Monoclinic Si2SeS3 from first principles

Si2SeS3 was derived from SiS2 (I-42d) by replacing 25% of the S by Se in an ordered pattern.

The geometry is from PBE (VASP, 370 eV cutoff) under symmetry constraints. Single-point runs followed with GLLB-SC (GPAW). Values from the machine-learned potential SevenNet-l3i5+D3(BJ) follow a separate relaxation.

Computing times, on virtual CPUs of a shared server
Method | k-points | One run
PBE (VASP) | 6×6×6 | not given
GLLB-SC (GPAW) | 6×6×6 | 2.3 min on 2 CPUs
SevenNet-l3i5+D3(BJ) | n/a | under 1 s on 1 CPU
One run is the wall time to compute the 6-atom cell from scratch, at fixed geometry with those k-points, plus any analysis of its bands, orbitals and charges, which differs between methods.

The formation energy's elemental references include the S8 molecule. In PBE, the conduction edge lies off the points of symmetry and was only roughly located, which at times puts the electron mass 10% or more off. In PBE, the valence edge lies off the points of symmetry and was only roughly located, which at times puts the hole mass 10% or more off.

The crystal is monoclinic (C2). Its primitive cell in extended XYZ format, in Å:
6
Lattice="-2.967 2.8365 4.4625 2.8336 -2.8365 4.3746 2.967 2.8365 -4.4625" pbc="T T T"
Si -0.006 2.816 2.193
Si 2.806 2.816 4.391
Se 1.467 1.303 -1.127
S 1.191 4.238 1.093
S 1.609 -1.435 5.491
S 1.4 1.608 3.292

Si has 3 S at 2.16 and 1 Se at 2.30 Å.

Property | Method and value
Band gap (eV) | PBE gives 2.87, GLLB-SC gives 4.88
Formation energy (eV/atom) | PBE gives −0.572, SevenNet-l3i5+D3(BJ) gives −0.661
Volume per atom (Å³) | PBE gives 24.23, SevenNet-l3i5+D3(BJ) gives 22.22
Bulk modulus (GPa) | PBE gives 23, SevenNet-l3i5+D3(BJ) gives 28
Harmonic-mean electron mass (m_e) | PBE gives 0.544
Harmonic-mean hole mass (m_e) | PBE gives 1.34, GLLB-SC gives 1.50

In PBE the gap is nearly direct; the valence edge is mainly Se p and S p.

At 0 K, PBE finds no imaginary vibration at the zone centre. Its PBE energy of mixing from SiS2 and SiSe2 in the I-42d structure is +5 meV/atom.